Relaxed structures: Al4TiC4

In Al4TiC4, every Ti atom was replaced by Nb, Hf or Ta. Each began in the structure of Al4TiC4, and the atoms and the lattice relaxed within its symmetry.

Al4HfC4 (P-3m1), relaxed in PBE (GPAW):
{"group": "P-3m1", "cell": {"a": 3.345, "c": 22.075}, "sites": [["Al", "2c", 0, 0, 0.164], ["Al", "2c", 0, 0, 0.3512], ["Al", "2d", "1/3", "2/3", 0.5455], ["Al", "2d", "1/3", "2/3", 0.7332], ["C", "1a", 0, 0, 0], ["C", "1b", 0, 0, 0.5], ["C", "2c", 0, 0, 0.2525], ["C", "2d", "1/3", "2/3", 0.633], ["C", "2d", "1/3", "2/3", 0.8771], ["Hf", "2d", "1/3", "2/3", 0.0604]]}

Al4HfC4 (P-3m1), held on the lattice of Al4TiC4, relaxed in PBE (GPAW):
{"group": "P-3m1", "cell": {"a": 3.3, "c": 21.617}, "sites": [["Al", "2c", 0, 0, 0.1645], ["Al", "2c", 0, 0, 0.3515], ["Al", "2d", "1/3", "2/3", 0.5452], ["Al", "2d", "1/3", "2/3", 0.7329], ["C", "1a", 0, 0, 0], ["C", "1b", 0, 0, 0.5], ["C", "2c", 0, 0, 0.2531], ["C", "2d", "1/3", "2/3", 0.633], ["C", "2d", "1/3", "2/3", 0.8762], ["Hf", "2d", "1/3", "2/3", 0.0608]]}
